Relaxed structures: Ga3N2P

In Ga3N2P, one Ga atom in 18 (site 3 of 6) was replaced by Si or Ge. All runs used one cell of 36 atoms, in which the atoms and the lattice relaxed.

Ga3N2P (P3m1), relaxed in r2SCAN (VASP):
{"group": "P3m1", "cell": {"a": 3.4, "c": 16.876}, "sites": [["Ga", "1a", 0, 0, 0.498], ["Ga", "1a", 0, 0, 0.9993], ["Ga", "1b", "1/3", "2/3", 0.2996], ["Ga", "1b", "1/3", "2/3", 0.8492], ["Ga", "1c", "2/3", "1/3", 0.1494], ["Ga", "1c", "2/3", "1/3", 0.6987], ["N", "1a", 0, 0, 0.8835], ["N", "1b", "1/3", "2/3", 0.1842], ["N", "1b", "1/3", "2/3", 0.7332], ["N", "1c", "2/3", "1/3", 0.034], ["P", "1a", 0, 0, 0.3615], ["P", "1c", "2/3", "1/3", 0.5595]]}

Ga3N2P (P3m1), relaxed in PBEsol (VASP):
{"group": "P3m1", "cell": {"a": 3.386, "c": 16.887}, "sites": [["Ga", "1a", 0, 0, 0.0009], ["Ga", "1a", 0, 0, 0.5024], ["Ga", "1b", "1/3", "2/3", 0.1504], ["Ga", "1b", "1/3", "2/3", 0.7016], ["Ga", "1c", "2/3", "1/3", 0.3004], ["Ga", "1c", "2/3", "1/3", 0.8511], ["N", "1a", 0, 0, 0.1165], ["N", "1b", "1/3", "2/3", 0.2664], ["N", "1b", "1/3", "2/3", 0.8162], ["N", "1c", "2/3", "1/3", 0.9662], ["P", "1a", 0, 0, 0.6383], ["P", "1c", "2/3", "1/3", 0.4397]]}

Si substituting for Ga (site 3 of 6) in Ga3N2P (P3m1), 1 in 18, relaxed in r2SCAN (VASP):
{"group": "P31m", "cell": {"a": 5.896, "c": 16.849}, "sites": [["Ga", "1a", 0, 0, 0.8494], ["Ga", "2b", "1/3", "2/3", 0.2975], ["Ga", "2b", "1/3", "2/3", 0.8494], ["Ga", "3c", 0, 0.3314, 0.4985], ["Ga", "3c", 0, 0.3334, 0.9996], ["Ga", "3c", 0, 0.6621, 0.1497], ["Ga", "3c", 0, 0.6664, 0.6994], ["N", "1a", 0, 0, 0.1933], ["N", "1a", 0, 0, 0.7329], ["N", "2b", "1/3", "2/3", 0.1832], ["N", "2b", "1/3", "2/3", 0.7331], ["N", "3c", 0, 0.3336, 0.8839], ["N", "3c", 0, 0.6689, 0.035], ["P", "3c", 0, 0.3231, 0.3587], ["P", "3c", 0, 0.6653, 0.5586], ["Si", "1a", 0, 0, 0.298]]}

Si substituting for Ga (site 3 of 6) in Ga3N2P (P3m1), 1 in 18, relaxed in PBEsol (VASP):
{"group": "P31m", "cell": {"a": 5.871, "c": 16.847}, "sites": [["Ga", "1a", 0, 0, 0.8496], ["Ga", "2b", "1/3", "2/3", 0.2968], ["Ga", "2b", "1/3", "2/3", 0.8496], ["Ga", "3c", 0, 0.3313, 0.4982], ["Ga", "3c", 0, 0.3334, 0.9994], ["Ga", "3c", 0, 0.6625, 0.1495], ["Ga", "3c", 0, 0.6664, 0.6997], ["N", "1a", 0, 0, 0.1923], ["N", "1a", 0, 0, 0.7333], ["N", "2b", "1/3", "2/3", 0.1828], ["N", "2b", "1/3", "2/3", 0.7333], ["N", "3c", 0, 0.3336, 0.884], ["N", "3c", 0, 0.6689, 0.0349], ["P", "3c", 0, 0.3239, 0.3591], ["P", "3c", 0, 0.6652, 0.5593], ["Si", "1a", 0, 0, 0.2976]]}

Ge substituting for Ga (site 3 of 6) in Ga3N2P (P3m1), 1 in 18, relaxed in r2SCAN (VASP):
{"group": "P31m", "cell": {"a": 5.904, "c": 16.911}, "sites": [["Ga", "1a", 0, 0, 0.1508], ["Ga", "2b", "1/3", "2/3", 0.1508], ["Ga", "2b", "1/3", "2/3", 0.7033], ["Ga", "3c", 0, 0.3334, 0.3001], ["Ga", "3c", 0, 0.3363, 0.8516], ["Ga", "3c", 0, 0.6667, 0.0014], ["Ga", "3c", 0, 0.6675, 0.5], ["Ge", "1a", 0, 0, 0.699], ["N", "1a", 0, 0, 0.2668], ["N", "1a", 0, 0, 0.812], ["N", "2b", "1/3", "2/3", 0.2668], ["N", "2b", "1/3", "2/3", 0.8171], ["N", "3c", 0, 0.3321, 0.966], ["N", "3c", 0, 0.6665, 0.1166], ["P", "3c", 0, 0.3339, 0.4404], ["P", "3c", 0, 0.6653, 0.639]]}

Ge substituting for Ga (site 3 of 6) in Ga3N2P (P3m1), 1 in 18, relaxed in PBEsol (VASP):
{"group": "P31m", "cell": {"a": 5.878, "c": 16.915}, "sites": [["Ga", "1a", 0, 0, 0.8495], ["Ga", "2b", "1/3", "2/3", 0.2956], ["Ga", "2b", "1/3", "2/3", 0.8495], ["Ga", "3c", 0, 0.3324, 0.4996], ["Ga", "3c", 0, 0.3334, 0.9986], ["Ga", "3c", 0, 0.6641, 0.1481], ["Ga", "3c", 0, 0.6666, 0.7003], ["Ge", "1a", 0, 0, 0.3008], ["N", "1a", 0, 0, 0.1875], ["N", "1a", 0, 0, 0.7337], ["N", "2b", "1/3", "2/3", 0.1822], ["N", "2b", "1/3", "2/3", 0.7336], ["N", "3c", 0, 0.3335, 0.8836], ["N", "3c", 0, 0.668, 0.0338], ["P", "3c", 0, 0.3363, 0.3612], ["P", "3c", 0, 0.666, 0.5604]]}
